Relaxed structures: HfGe

The outermost plane of Ge on both faces of a (001) film of HfGe was replaced by Si, Ni or Pb. The film has 10 atoms in its cell. They relaxed, at the in-plane lattice that an earlier step gave it.

A (001) film of HfGe, about 10 Å thick, relaxed in PBEsol:
10
Lattice="5.3216 0.0023 0 -1.2993 3.4821 0 0 0 20.674" pbc="T T F"
Ge 0.021 1.991 6.34
Hf 2.682 2.984 6.703
Hf 1.37 0.511 8.351
Ge 3.915 1.461 8.456
Ge 0.243 2.074 10.337
Hf 2.735 3.004 10.337
Ge 3.915 1.461 12.218
Hf 1.37 0.511 12.323
Hf 2.682 2.984 13.971
Ge 0.021 1.991 14.333

A (001) film of HfGe, about 10 Å thick, with Si for the outermost Ge, relaxed in PBEsol:
10
Lattice="5.3216 0.0023 0 -1.2993 3.4821 0 0 0 20.9954" pbc="T T F"
Si -0.003 1.982 6.59
Hf 2.693 2.988 6.856
Hf 1.371 0.512 8.496
Ge 3.92 1.463 8.616
Ge 0.25 2.077 10.498
Hf 2.745 3.008 10.498
Ge 3.92 1.463 12.379
Hf 1.371 0.512 12.499
Hf 2.693 2.988 14.14
Si -0.003 1.982 14.405

A (001) film of HfGe, about 10 Å thick, with Ni for the outermost Ge, relaxed in PBEsol:
10
Lattice="5.3216 0.0023 0 -1.2993 3.4821 0 0 0 20.9954" pbc="T T F"
Ni 0.104 2.022 6.775
Hf 2.642 2.969 6.782
Hf 1.334 0.498 8.479
Ge 3.889 1.451 8.554
Ge 0.246 2.075 10.498
Hf 2.771 3.018 10.498
Ge 3.889 1.451 12.442
Hf 1.334 0.498 12.516
Ni 0.104 2.022 14.22
Hf 2.642 2.969 14.214

A (001) film of HfGe, about 10 Å thick, with Pb for the outermost Ge, relaxed in PBEsol:
10
Lattice="5.3216 0.0023 0 -1.2993 3.4821 0 0 0 20.9954" pbc="T T F"
Pb 0.137 2.035 5.942
Hf 2.684 2.985 6.833
Hf 1.33 0.496 8.57
Ge 3.893 1.453 8.585
Ge 0.191 2.055 10.498
Hf 2.675 2.982 10.498
Hf 1.33 0.496 12.425
Ge 3.893 1.453 12.41
Hf 2.684 2.985 14.163
Pb 0.137 2.035 15.054
